Trigonal Sc2GeTe from first principles

This crystal was built from Sc2GeS (R-3m) by replacing S by Te.

Structure relaxed by r2SCAN in our DFT code. Relaxed separately: PBEsol (our DFT code).

Computing times, on virtual CPUs of a shared AMD EPYC server
Method | k-points | One run
r2SCAN (our DFT code) | 11×11×11 | 54 s on 1 CPU
PBEsol (our DFT code) | 11×11×11 | 31 s on 1 CPU
SCAN (VASP) | 11×11×11 | not given
HSE06 (our DFT code) | 9×9×9 | 34 s on 6 CPUs
One run is the wall time to compute the 4-atom cell from scratch, at fixed geometry with those k-points, plus any analysis of its bands, orbitals and charges, which differs between methods.

The plasma energy is the unscreened one, from the bands' slopes on the Fermi surface, which was sampled on a fine grid of its own, and not on the k-mesh. It is not the plasmon's energy, which is shifted by transitions between bands. Among metals that have been measured, Drude fits to optical data mostly come within 10% of such values for simple and noble metals. They are up to about 40% lower for transition metals and their compounds, and lower still for strongly correlated ones. The mean over directions is a root mean square. The resistivity is only the part that phonons cause in a perfect, ordered crystal, by the Boltzmann equation with harmonic phonons and no thermal expansion. In tests, half of 74 compounds measured 1.1 to 2 times r2SCAN's value, or 1.2 to 2.1 times PBEsol's, in part from their defects. A quarter measured more, carbides often several times as much, and a few about a third less than was computed. The mean over directions is the inverse of the mean conductivity, and is near a polycrystal's value.

Property | Method and value
Formation energy (eV/atom) | r2SCAN gives −1.203, PBEsol gives −1.074
Volume per atom (Å³) | r2SCAN gives 23.39, PBEsol gives 22.43
Resistivity from phonons at 300 K (mean over directions), in μΩ cm | PBEsol gives 19.6
Drude plasma energy (mean over directions), in eV | r2SCAN gives 2.14, PBEsol gives 2.76

It has no band gap in r2SCAN, and the states at the Fermi level are mainly Sc d. It has none in HSE06 either.

At 0 K, r2SCAN finds no imaginary vibration in a supercell of 256 atoms.

{"space_group": "R-3m (No. 166, hexagonal axes)", "abc_angstrom": [4.013, 4.013, 20.132], "angles": [90, 90, 120], "sites": [["Te", "3b", 0, 0, 0.5], ["Sc", "6c", 0, 0, 0.2611], ["Ge", "3a", 0, 0, 0]]}